Computed properties of In2GaPAs2 (P-4m2)

The starting structure is that of In2GaAs3 (I-4m2), with 1/3 of the As replaced by P in one ordered arrangement.

Method
PBEsol: plane-wave DFT (VASP), gave the structure
HSE06@PBE: hybrid DFT (GPAW), at the PBEsol geometry
PET-MAD-S 1.6+D3(BJ): machine-learned potential, relaxed for itself

Computing times, on virtual CPUs of a shared server
Method | k-points | One run
PBEsol (VASP) | 7×7×2 | not given
r2SCAN (GPAW) | 7×7×2 | 6.6 min on 8 CPUs
HSE06@PBE (GPAW) | 4×4×1 | 53 s on 4 CPUs
PET-MAD-S 1.6+D3(BJ) | n/a | under 1 s on 1 CPU
One run is the wall time to compute the 12-atom cell from scratch, at fixed geometry with those k-points, plus any analysis of its bands, orbitals and charges, which differs between methods.

The formation energy's elemental references include orthorhombic P.

Structure
The crystal is tetragonal (P-4m2). Its primitive cell in POSCAR format:
In2GaPAs2
1.0
-4.1445 0 0
0 -4.1445 0
0 0 17.7004
P Ga As In
2 2 4 4
Direct
0.5 0.5 0.8268
0.5 0.5 0.1732
0 0.5 0.7557
0.5 0 0.2443
0 0 0
0.5 0.5 0.5
0 0 0.3209
0 0 0.6791
0 0.5 0.0891
0 0.5 0.4107
0.5 0 0.5893
0.5 0 0.9109

Stability
At 0 K, PBEsol finds no imaginary vibration at the zone centre.

Properties
Property | Method and value
Band gap (eV) | PBEsol gives 0.04, HSE06@PBE gives 0.77
Formation energy (eV/atom) | PBEsol gives −0.221, PET-MAD-S 1.6+D3(BJ) gives −0.374
Volume per atom (Å³) | PBEsol gives 25.34, PET-MAD-S 1.6+D3(BJ) gives 25.18
Bulk modulus (GPa) | PBEsol gives 63, PET-MAD-S 1.6+D3(BJ) gives 63

The PBEsol gap is so narrow that the bands may be crossed or inverted. The tight-binding model GFN1-xTB has no result, as it failed a test of convergence.